Orthorhombic Ru2NF2Cl from first principles

Ru2NF2Cl was modelled from Ti2NF2Br (Pmmm; itself made from TiOF by substitution) by replacing Br by Cl, then replacing Ti by Ru.

VASP relaxed the cell in PBEsol, with PBE PAW potentials (N, F, Cl, Ru_pv), a 520 eV cutoff, Gaussian smearing of 0.1 eV. That geometry also served for rSCAN (Quantum ESPRESSO). A copy was also relaxed with the machine-learned potential SevenNet-0.

Computing times, on virtual CPUs of a shared server
Method | k-points | One run
PBEsol (VASP) | 12×9×5 | not given
rSCAN (Quantum ESPRESSO) | 12×9×5 | 3.4 min on 8 CPUs
HSEsol (VASP) | 7×5×3 | not given
SevenNet-0 | n/a | under 1 s on 1 CPU
One run is the wall time to compute the 6-atom cell from scratch, at fixed geometry with those k-points, plus any analysis of its bands, orbitals and charges, which differs between methods.

A machine-learned potential finds that this structure, once disturbed, distorts and gains at least 61 meV per atom. The density of states is a broadened average over interpolated bands, and can be 20% or more from the value at the Fermi level itself.

The crystal is orthorhombic (Pmmm). Its primitive cell in JSON:
{"lattice_angstrom": [[0.0, 0.0, 2.9765], [4.008, 0.0, 0.0], [0.0, 6.7353, 0.0]], "species": ["N", "F", "F", "Ru", "Ru", "Cl"], "fractional": [[0.5, 0.0, 0.0], [0.0, 0.5, 0.772], [0.0, 0.5, 0.228], [0.0, 0.0, 0.8117], [0.0, 0.0, 0.1883], [0.5, 0.0, 0.5]]}

Property | Method and value
Formation energy (eV/atom) | PBEsol gives −0.596
Volume per atom (Å³) | PBEsol gives 13.39, SevenNet-0 gives 14.29
Density of states at E_F (states/eV per atom) | PBEsol gives 0.53, rSCAN gives 0.33

It has no band gap in PBEsol, and the states at the Fermi level are mainly Ru d.

At 0 K, SevenNet-0 finds it unstable, with imaginary vibration at the zone centre (down to 383i cm⁻¹).